Relaxed structures: AgInSe2

In AgInSe2, one Se atom in 26 was replaced by Cl, Te or Bi. All runs used one cell of 52 atoms, in which the atoms and the lattice relaxed.

Cl substituting for Se in AgInSe2 (R-3m), 1 in 26, relaxed in PBEsol:
{"group": "R3", "cell": {"a": 14.205, "c": 19.409}, "sites": [["Ag", "3a", 0, 0, 0.1536], ["Ag", "9b", 0.0258, 0.4354, 0.8205], ["Ag", "9b", 0.0536, 0.8752, 0.488], ["Ag", "9b", 0.1027, 0.7432, 0.8202], ["Ag", "9b", 0.1835, 0.0527, 0.8184], ["Cl", "3a", 0, 0, 0.9072], ["In", "3a", 0, 0, 0.6545], ["In", "9b", 0.0257, 0.4355, 0.3205], ["In", "9b", 0.0526, 0.8654, 0.9903], ["In", "9b", 0.1033, 0.7439, 0.3209], ["In", "9b", 0.1789, 0.0521, 0.3195], ["Se", "3a", 0, 0, 0.4029], ["Se", "9b", 0.0288, 0.4344, 0.0694], ["Se", "9b", 0.0289, 0.441, 0.5697], ["Se", "9b", 0.0508, 0.8728, 0.7384], ["Se", "9b", 0.0531, 0.8723, 0.2363], ["Se", "9b", 0.1014, 0.7389, 0.0723], ["Se", "9b", 0.1063, 0.7452, 0.571], ["Se", "9b", 0.1762, 0.0493, 0.0677], ["Se", "9b", 0.18, 0.0524, 0.571]]}

Te substituting for Se in AgInSe2 (R-3m), 1 in 26, relaxed in PBEsol:
{"group": "R3", "cell": {"a": 14.239, "c": 19.417}, "sites": [["Ag", "3a", 0, 0, 0.8465], ["Ag", "9b", 0.0242, 0.5884, 0.5125], ["Ag", "9b", 0.0535, 0.1872, 0.1819], ["Ag", "9b", 0.102, 0.3583, 0.5125], ["Ag", "9b", 0.179, 0.1271, 0.512], ["In", "3a", 0, 0, 0.3457], ["In", "9b", 0.0257, 0.589, 0.0133], ["In", "9b", 0.0516, 0.1781, 0.6803], ["In", "9b", 0.1028, 0.3585, 0.0132], ["In", "9b", 0.1848, 0.1319, 0.0095], ["Se", "3a", 0, 0, 0.5964], ["Se", "9b", 0.0249, 0.5915, 0.7625], ["Se", "9b", 0.0286, 0.5907, 0.2617], ["Se", "9b", 0.0501, 0.1787, 0.4293], ["Se", "9b", 0.0522, 0.1806, 0.9285], ["Se", "9b", 0.1003, 0.3567, 0.7618], ["Se", "9b", 0.1032, 0.3593, 0.2632], ["Se", "9b", 0.1797, 0.1285, 0.7632], ["Se", "9b", 0.1815, 0.1292, 0.2639], ["Te", "3a", 0, 0, 0.1034]]}

Bi substituting for Se in AgInSe2 (R-3m), 1 in 26, relaxed in PBEsol:
{"group": "R3", "cell": {"a": 14.256, "c": 19.426}, "sites": [["Ag", "3a", 0, 0, 0.8471], ["Ag", "9b", 0.0231, 0.5875, 0.5118], ["Ag", "9b", 0.0553, 0.192, 0.1834], ["Ag", "9b", 0.1012, 0.3574, 0.5119], ["Ag", "9b", 0.1783, 0.1269, 0.5115], ["Bi", "3a", 0, 0, 0.1069], ["In", "3a", 0, 0, 0.3457], ["In", "9b", 0.0253, 0.5884, 0.0133], ["In", "9b", 0.0522, 0.1774, 0.6812], ["In", "9b", 0.1023, 0.3582, 0.013], ["In", "9b", 0.1856, 0.1325, 0.0078], ["Se", "3a", 0, 0, 0.5956], ["Se", "9b", 0.0233, 0.59, 0.7633], ["Se", "9b", 0.0279, 0.5894, 0.2622], ["Se", "9b", 0.0509, 0.1789, 0.4289], ["Se", "9b", 0.0536, 0.1829, 0.9267], ["Se", "9b", 0.0991, 0.3572, 0.7631], ["Se", "9b", 0.105, 0.3617, 0.2641], ["Se", "9b", 0.1797, 0.1284, 0.7636], ["Se", "9b", 0.1805, 0.1283, 0.2626]]}
